Relaxed structures: ZrC

The outermost plane of Zr on both faces of a (001) film of ZrC was replaced by V, Mo or Hf. The film has 8 atoms in its cell. They relaxed, at the in-plane lattice that an earlier step gave it.

A (001) film of ZrC, about 9 Å thick, relaxed in PBEsol (GPAW):
8
Lattice="3.3005 0 0 0 3.3005 0 0 0 20.0072" pbc="T T F"
C 0 0 6.517
Zr 1.65 1.65 6.594
C 1.65 1.65 8.829
Zr 0 0 8.855
C 0 0 11.178
Zr 1.65 1.65 11.152
Zr 0 0 13.413
C 1.65 1.65 13.49

A (001) film of ZrC, about 9 Å thick, with V for the outermost Zr, relaxed in PBEsol (GPAW):
8
Lattice="3.3005 0 0 0 3.3005 0 0 0 19.9829" pbc="T T F"
C 0 0 6.649
V 1.65 1.65 6.841
C 1.65 1.65 8.75
Zr 0 0 8.864
Zr 1.65 1.65 11.119
C 0 0 11.233
V 0 0 13.142
C 1.65 1.65 13.334

A (001) film of ZrC, about 9 Å thick, with Mo for the outermost Zr, relaxed in PBEsol (GPAW):
8
Lattice="3.3005 0 0 0 3.3005 0 0 0 19.9829" pbc="T T F"
C 0 0 6.62
Mo 1.65 1.65 6.8
C 1.65 1.65 8.761
Zr 0 0 8.878
Zr 1.65 1.65 11.105
C 0 0 11.222
Mo 0 0 13.183
C 1.65 1.65 13.363

A (001) film of ZrC, about 9 Å thick, with Hf for the outermost Zr, relaxed in PBEsol (GPAW):
8
Lattice="3.3005 0 0 0 3.3005 0 0 0 19.9829" pbc="T T F"
C 0 0 6.498
Hf 1.65 1.65 6.599
Zr 0 0 8.846
C 1.65 1.65 8.818
Zr 1.65 1.65 11.137
C 0 0 11.165
Hf 0 0 13.384
C 1.65 1.65 13.485
